Relaxed structures: CdZnO2

Films of CdZnO2 with (11-20) faces were cut to different thicknesses. Each has the bulk's composition, and bare surfaces. Indices refer to the conventional cell of the ordered crystal (P3m1). The in-plane lattice was held at the bulk's, and all atoms relaxed.

The (11-20) surface of CdZnO2 (P3m1), 5.1 Å film, relaxed in PBEsol (VASP):
12
Lattice="5.6369 0 0 0 5.8533 0 0 0 16.3798" pbc="T T F"
O 0.897 2.803 6.374
Cd 5.52 4.641 6.56
O 3.452 4.929 6.604
Zn 2.653 3.237 6.812
Zn 2.842 0.109 8.19
Cd 0.026 1.882 8.19
O 3.441 2.017 8.19
O 0.879 5.746 8.19
Zn 2.653 3.237 9.568
Cd 5.52 4.641 9.82
O 3.452 4.929 9.776
O 0.897 2.803 10.006

The (11-20) surface of CdZnO2 (P3m1), 6.8 Å film, relaxed in PBEsol (VASP):
16
Lattice="5.6369 0 0 0 5.8533 0 0 0 18.0696" pbc="T T F"
O 0.908 2.833 6.312
Cd 5.53 4.66 6.576
O 3.454 4.89 6.656
Zn 2.636 3.208 6.912
Cd 5.623 1.913 8.061
Zn 2.817 0.089 8.156
O 3.42 1.99 8.223
O 0.858 5.782 8.183
O 3.42 4.917 9.846
O 0.858 2.855 9.887
Zn 2.817 3.016 9.914
Cd 5.623 4.839 10.008
Zn 2.636 0.281 11.158
O 3.454 1.964 11.414
Cd 5.53 1.733 11.493
O 0.908 5.76 11.757

The (11-20) surface of CdZnO2 (P3m1), 8.4 Å film, relaxed in PBEsol (VASP):
20
Lattice="5.6369 0 0 0 5.8533 0 0 0 19.7595" pbc="T T F"
O 0.917 2.826 6.294
Cd 5.535 4.655 6.516
O 3.464 4.879 6.695
Zn 2.634 3.202 6.921
Cd 5.621 1.934 8.063
O 0.857 5.803 8.104
Zn 2.814 0.065 8.216
O 3.414 1.978 8.248
O 0.831 2.877 9.88
Zn 2.796 2.983 9.88
O 3.381 4.91 9.88
Cd 5.594 4.885 9.88
Zn 2.814 0.065 11.543
O 3.414 1.978 11.512
Cd 5.621 1.934 11.697
O 0.857 5.803 11.656
Zn 2.634 3.202 12.838
O 3.464 4.879 13.065
Cd 5.535 4.655 13.243
O 0.917 2.826 13.465

The (11-20) surface of CdZnO2 (P3m1), 10.1 Å film, relaxed in PBEsol (VASP):
24
Lattice="5.6369 0 0 0 5.8533 0 0 0 21.4494" pbc="T T F"
O 0.937 2.829 6.261
Cd 5.549 4.65 6.516
O 3.481 4.865 6.735
Zn 2.636 3.191 6.947
Cd 5.606 1.924 8.001
O 0.86 5.807 8.102
Zn 2.813 0.062 8.238
O 3.414 1.971 8.273
O 0.825 2.902 9.794
Zn 2.783 2.971 9.929
O 3.375 4.899 9.913
Cd 5.59 4.903 9.886
Zn 2.783 0.045 11.52
O 3.375 1.972 11.536
Cd 5.59 1.976 11.563
O 0.825 5.828 11.655
Zn 2.813 2.989 13.212
O 3.414 4.897 13.176
O 0.86 2.88 13.347
Cd 5.606 4.851 13.448
Zn 2.636 0.264 14.502
O 3.481 1.939 14.714
Cd 5.549 1.723 14.933
O 0.937 5.755 15.189
